Computed properties of Cd3Zn3Se2Te4 (P3m1)

This crystal was built from Cd3Hg3Se2Te4 (P3m1; itself made from CdTe by substitution) by replacing Hg by Zn.

The geometry is from PBE (VASP, 450 eV cutoff) under symmetry constraints. Values from the machine-learned potential PET-MAD-S 1.6 follow a separate relaxation.

Computing times, on virtual CPUs of a shared server
Method | k-points | One run
PBE (VASP) | 6×6×1 | 2.5 min on 1 CPU
PET-MAD-S 1.6 | n/a | under 1 s on 1 CPU
One run is the wall time to compute the 12-atom cell from scratch, at fixed geometry with those k-points, plus any analysis of its bands, orbitals and charges, which differs between methods.

Spin-orbit coupling is left out of the properties listed below, though the crystal holds Te.

data_Cd3Zn3Se2Te4
_symmetry_space_group_name_H-M 'P3m1'
_symmetry_Int_Tables_number 156
_cell_length_a 4.422
_cell_length_b 4.422
_cell_length_c 21.756
_cell_angle_alpha 90
_cell_angle_beta 90
_cell_angle_gamma 120
loop_
_atom_site_label
_atom_site_fract_x
_atom_site_fract_y
_atom_site_fract_z
Se1 0.6667 0.3333 0.6963
Se2 0.3333 0.6667 0.552
Cd1 0.6667 0.3333 0.8192
Cd2 0 0 0.5115
Cd3 0.3333 0.6667 0.165
Te1 0 0 0.8722
Te2 0 0 0.3802
Te3 0.6667 0.3333 0.2181
Te4 0.3333 0.6667 0.0344
Zn1 0 0 0.9946
Zn2 0.3333 0.6667 0.6659
Zn3 0.6667 0.3333 0.3405

At 0 K, PET-MAD-S 1.6 finds no imaginary vibration in a supercell of 48 atoms.

Method | Band gap (eV) | Formation energy (eV/atom) | Volume per atom (Å³) | Bulk modulus (GPa)
PBE | 0.18 | −0.490 | 30.71 | n/a
PET-MAD-S 1.6 | n/a | −0.625 | 29.68 | 44

The PBE gap is so narrow that the bands may be crossed or inverted.